Crystal record: BeZn2SeTe2 (P63mc)

BeZn2SeTe2 was modelled from BeZn2STe2 (P63mc; itself made from ZnTe by substitution) by replacing S by Se.

Method
We optimised the atoms and lattice with plane-wave r2SCAN in our DFT code, keeping the symmetry. For comparison we relaxed it with the hybrid HSE06 (VASP) and PBEsol (our DFT code).

Computing times, on virtual CPUs of a shared AMD EPYC server
Method | k-points | One run
r2SCAN (our DFT code) | 7×7×1 | 42 s on 1 CPU
r2SCAN (GPAW) | 7×7×1 | not given
PBEsol (our DFT code) | 7×7×1 | 27 s on 1 CPU
r2SCAN+D3(BJ)-ATM (our DFT code) | 7×7×1 | 31 s on 1 CPU
PBE0 (our DFT code) | 4×4×1 | 97 s on 1 CPU
HSE06 (VASP) | 4×4×1 | not given
One run is the wall time to compute the 12-atom cell from scratch, at fixed geometry with those k-points, plus any analysis of its bands, orbitals and charges, which differs between methods. Semilocal runs correct the energies, forces and stresses of PBE0 (our DFT code) and HSE06 (VASP) for a coarse k-mesh, and a single run's time leaves them out.

Spin-orbit coupling is left out of the properties listed below, though the crystal holds Te. The HSE06 k-mesh is coarse, which can put its gap about 0.1 eV off.

Structure
The crystal is hexagonal, P63mc (No. 186), with a = 4.103 Å, c = 20.283 Å. Its sites are Be 2b (2/3, 1/3, 0.1741); Se 2b (2/3, 1/3, 0.2845); Zn 2b (1/3, 2/3, 0.0046), 2b (1/3, 2/3, 0.3239); Te 2b (1/3, 2/3, 0.1340), 2b (1/3, 2/3, 0.4538). Be has 1 Se at 2.24 and 3 Te at 2.50 Å.

Properties
Property | r2SCAN | HSE06 | PBEsol
Band gap (eV) | 1.35 | 1.79 | 0.83
Formation energy (eV/atom) | −0.605 | −0.636 | −0.455
Volume per atom (Å³) | 24.64 | 24.80 | 24.07
Bulk modulus (GPa) | n/a | n/a | 57
Harmonic-mean electron mass (m_e) | 0.164 | 0.167 | 0.129
Harmonic-mean hole mass (m_e) | 0.31 | 0.31 | 0.27

In r2SCAN the gap is direct; the valence edge is mainly Te p; the conduction edge is mainly Zn s. PBE0 typically makes a semiconductor's gap 0.5 eV too wide. The hybrid PBE0 in our DFT code disagrees on the band gap, giving 2.45 eV. TM in the program VASP has no result, as its relaxation didn't settle in 14 steps.

Stability
At 0 K, r2SCAN finds no imaginary vibration at the zone centre.